Relaxed structures: NiPdAuZn3

Biaxial strain was applied to NiPdAuZn3 in the (110) plane. Positive strain is tensile. Indices refer to the conventional cell of the ordered crystal (I4/mmm). On the tetragonal axes of the simpler crystal in which Pd and Au aren't told apart, (110) is of the type {100}. The atoms and the rest of the lattice relaxed, so that the only stress is the imposed one.

NiPdAuZn3 (I4/mmm), relaxed in r2SCAN:
{"group": "I4/mmm", "cell": {"a": 3.962, "c": 20.929}, "sites": [["Au", "4e", 0, 0, 0.3375], ["Ni", "2a", 0, 0, 0], ["Ni", "2b", 0, 0, 0.5], ["Pd", "4e", 0, 0, 0.1597], ["Zn", "4d", 0, 0.5, 0.25], ["Zn", "8g", 0, 0.5, 0.0719]]}

NiPdAuZn3 (I4/mmm), relaxed in PBEsol:
{"group": "I4/mmm", "cell": {"a": 3.929, "c": 20.966}, "sites": [["Au", "4e", 0, 0, 0.3376], ["Ni", "2a", 0, 0, 0], ["Ni", "2b", 0, 0, 0.5], ["Pd", "4e", 0, 0, 0.1601], ["Zn", "4d", 0, 0.5, 0.25], ["Zn", "8g", 0, 0.5, 0.0724]]}

NiPdAuZn3 (I4/mmm), relaxed in r2SCAN+rVV10:
{"group": "I4/mmm", "cell": {"a": 3.945, "c": 20.832}, "sites": [["Au", "4e", 0, 0, 0.3376], ["Ni", "2a", 0, 0, 0], ["Ni", "2b", 0, 0, 0.5], ["Pd", "4e", 0, 0, 0.1599], ["Zn", "4d", 0, 0.5, 0.25], ["Zn", "8g", 0, 0.5, 0.072]]}

NiPdAuZn3 (I4/mmm), relaxed in HSE06:
{"group": "I4/mmm", "cell": {"a": 3.965, "c": 21.284}, "sites": [["Au", "4e", 0, 0, 0.3375], ["Ni", "2a", 0, 0, 0], ["Ni", "2b", 0, 0, 0.5], ["Pd", "4e", 0, 0, 0.1602], ["Zn", "4d", 0, 0.5, 0.25], ["Zn", "8g", 0, 0.5, 0.0721]]}

NiPdAuZn3 (I4/mmm), -1.5% biaxial strain in the (110) plane, relaxed in r2SCAN:
{"group": "Fmmm", "cell": {"a": 5.52, "b": 5.73, "c": 20.614}, "sites": [["Au", "8i", 0, 0, 0.3376], ["Ni", "4a", 0, 0, 0], ["Ni", "4b", 0, 0, 0.5], ["Pd", "8i", 0, 0, 0.1595], ["Zn", "8f", 0.25, 0.25, 0.25], ["Zn", "16j", 0.25, 0.25, 0.0718]]}

NiPdAuZn3 (I4/mmm), -1.5% biaxial strain in the (110) plane, relaxed in PBEsol:
{"group": "Fmmm", "cell": {"a": 5.473, "b": 5.672, "c": 20.653}, "sites": [["Au", "8i", 0, 0, 0.3377], ["Ni", "4a", 0, 0, 0], ["Ni", "4b", 0, 0, 0.5], ["Pd", "8i", 0, 0, 0.16], ["Zn", "8f", 0.25, 0.25, 0.25], ["Zn", "16j", 0.25, 0.25, 0.0723]]}

NiPdAuZn3 (I4/mmm), -1.5% biaxial strain in the (110) plane, relaxed in HSE06:
{"group": "Fmmm", "cell": {"a": 5.524, "b": 5.722, "c": 20.967}, "sites": [["Au", "8i", 0, 0, 0.3377], ["Ni", "4a", 0, 0, 0], ["Ni", "4b", 0, 0, 0.5], ["Pd", "8i", 0, 0, 0.16], ["Zn", "8f", 0.25, 0.25, 0.25], ["Zn", "16j", 0.25, 0.25, 0.0719]]}

NiPdAuZn3 (I4/mmm), -0.75% biaxial strain in the (110) plane, relaxed in r2SCAN:
{"group": "Fmmm", "cell": {"a": 5.562, "b": 5.662, "c": 20.771}, "sites": [["Au", "8i", 0, 0, 0.3376], ["Ni", "4a", 0, 0, 0], ["Ni", "4b", 0, 0, 0.5], ["Pd", "8i", 0, 0, 0.1596], ["Zn", "8f", 0.25, 0.25, 0.25], ["Zn", "16j", 0.25, 0.25, 0.0719]]}

NiPdAuZn3 (I4/mmm), -0.75% biaxial strain in the (110) plane, relaxed in PBEsol:
{"group": "Fmmm", "cell": {"a": 5.514, "b": 5.612, "c": 20.81}, "sites": [["Au", "8i", 0, 0, 0.3377], ["Ni", "4a", 0, 0, 0], ["Ni", "4b", 0, 0, 0.5], ["Pd", "8i", 0, 0, 0.1601], ["Zn", "8f", 0.25, 0.25, 0.25], ["Zn", "16j", 0.25, 0.25, 0.0723]]}

NiPdAuZn3 (I4/mmm), -0.75% biaxial strain in the (110) plane, relaxed in HSE06:
{"group": "Fmmm", "cell": {"a": 5.566, "b": 5.661, "c": 21.127}, "sites": [["Au", "8i", 0, 0, 0.3376], ["Ni", "4a", 0, 0, 0], ["Ni", "4b", 0, 0, 0.5], ["Pd", "8i", 0, 0, 0.1601], ["Zn", "8f", 0.25, 0.25, 0.25], ["Zn", "16j", 0.25, 0.25, 0.0721]]}

NiPdAuZn3 (I4/mmm), +0.75% biaxial strain in the (110) plane, relaxed in r2SCAN:
{"group": "Fmmm", "cell": {"a": 5.555, "b": 5.646, "c": 21.085}, "sites": [["Au", "8i", 0, 0, 0.3374], ["Ni", "4a", 0, 0, 0], ["Ni", "4b", 0, 0, 0.5], ["Pd", "8i", 0, 0, 0.1597], ["Zn", "8f", 0.25, 0.25, 0.25], ["Zn", "16j", 0.25, 0.25, 0.0719]]}

NiPdAuZn3 (I4/mmm), +0.75% biaxial strain in the (110) plane, relaxed in PBEsol:
{"group": "Fmmm", "cell": {"a": 5.511, "b": 5.598, "c": 21.125}, "sites": [["Au", "8i", 0, 0, 0.3375], ["Ni", "4a", 0, 0, 0], ["Ni", "4b", 0, 0, 0.5], ["Pd", "8i", 0, 0, 0.1601], ["Zn", "8f", 0.25, 0.25, 0.25], ["Zn", "16j", 0.25, 0.25, 0.0724]]}

NiPdAuZn3 (I4/mmm), +0.75% biaxial strain in the (110) plane, relaxed in HSE06:
{"group": "Fmmm", "cell": {"a": 5.573, "b": 5.65, "c": 21.446}, "sites": [["Au", "8i", 0, 0, 0.3375], ["Ni", "4a", 0, 0, 0], ["Ni", "4b", 0, 0, 0.5], ["Pd", "8i", 0, 0, 0.1602], ["Zn", "8f", 0.25, 0.25, 0.25], ["Zn", "16j", 0.25, 0.25, 0.0721]]}

NiPdAuZn3 (I4/mmm), +1.5% biaxial strain in the (110) plane, relaxed in r2SCAN:
{"group": "Fmmm", "cell": {"a": 5.519, "b": 5.688, "c": 21.242}, "sites": [["Au", "8i", 0, 0, 0.3372], ["Ni", "4a", 0, 0, 0], ["Ni", "4b", 0, 0, 0.5], ["Pd", "8i", 0, 0, 0.1596], ["Zn", "8f", 0.25, 0.25, 0.25], ["Zn", "16j", 0.25, 0.25, 0.0719]]}

NiPdAuZn3 (I4/mmm), +1.5% biaxial strain in the (110) plane, relaxed in PBEsol:
{"group": "Fmmm", "cell": {"a": 5.477, "b": 5.639, "c": 21.282}, "sites": [["Au", "8i", 0, 0, 0.3373], ["Ni", "4a", 0, 0, 0], ["Ni", "4b", 0, 0, 0.5], ["Pd", "8i", 0, 0, 0.1601], ["Zn", "8f", 0.25, 0.25, 0.25], ["Zn", "16j", 0.25, 0.25, 0.0725]]}

NiPdAuZn3 (I4/mmm), +1.5% biaxial strain in the (110) plane, relaxed in r2SCAN+rVV10:
{"group": "Fmmm", "cell": {"a": 5.497, "b": 5.663, "c": 21.146}, "sites": [["Au", "8i", 0, 0, 0.3374], ["Ni", "4a", 0, 0, 0], ["Ni", "4b", 0, 0, 0.5], ["Pd", "8i", 0, 0, 0.1598], ["Zn", "8f", 0.25, 0.25, 0.25], ["Zn", "16j", 0.25, 0.25, 0.072]]}

NiPdAuZn3 (I4/mmm), +1.5% biaxial strain in the (110) plane, relaxed in HSE06:
{"group": "Fmmm", "cell": {"a": 5.544, "b": 5.692, "c": 21.605}, "sites": [["Au", "8i", 0, 0, 0.3374], ["Ni", "4a", 0, 0, 0], ["Ni", "4b", 0, 0, 0.5], ["Pd", "8i", 0, 0, 0.1602], ["Zn", "8f", 0.25, 0.25, 0.25], ["Zn", "16j", 0.25, 0.25, 0.0721]]}

NiPdAuZn3 (I4/mmm), +1.5% biaxial strain in the (110) plane, other dimensions held, relaxed in r2SCAN:
{"group": "Fmmm", "cell": {"a": 5.604, "b": 5.688, "c": 21.242}, "sites": [["Au", "8i", 0, 0, 0.3372], ["Ni", "4a", 0, 0, 0], ["Ni", "4b", 0, 0, 0.5], ["Pd", "8i", 0, 0, 0.1594], ["Zn", "8f", 0.25, 0.25, 0.25], ["Zn", "16j", 0.25, 0.25, 0.0718]]}

NiPdAuZn3 (I4/mmm), +1.5% biaxial strain in the (110) plane, other dimensions held, relaxed in PBEsol:
{"group": "Fmmm", "cell": {"a": 5.556, "b": 5.639, "c": 21.282}, "sites": [["Au", "8i", 0, 0, 0.3373], ["Ni", "4a", 0, 0, 0], ["Ni", "4b", 0, 0, 0.5], ["Pd", "8i", 0, 0, 0.16], ["Zn", "8f", 0.25, 0.25, 0.25], ["Zn", "16j", 0.25, 0.25, 0.0724]]}

NiPdAuZn3 (I4/mmm), +1.5% biaxial strain in the (110) plane, other dimensions held, relaxed in HSE06:
{"group": "Fmmm", "cell": {"a": 5.608, "b": 5.692, "c": 21.605}, "sites": [["Au", "8i", 0, 0, 0.3373], ["Ni", "4a", 0, 0, 0], ["Ni", "4b", 0, 0, 0.5], ["Pd", "8i", 0, 0, 0.1601], ["Zn", "8f", 0.25, 0.25, 0.25], ["Zn", "16j", 0.25, 0.25, 0.0721]]}
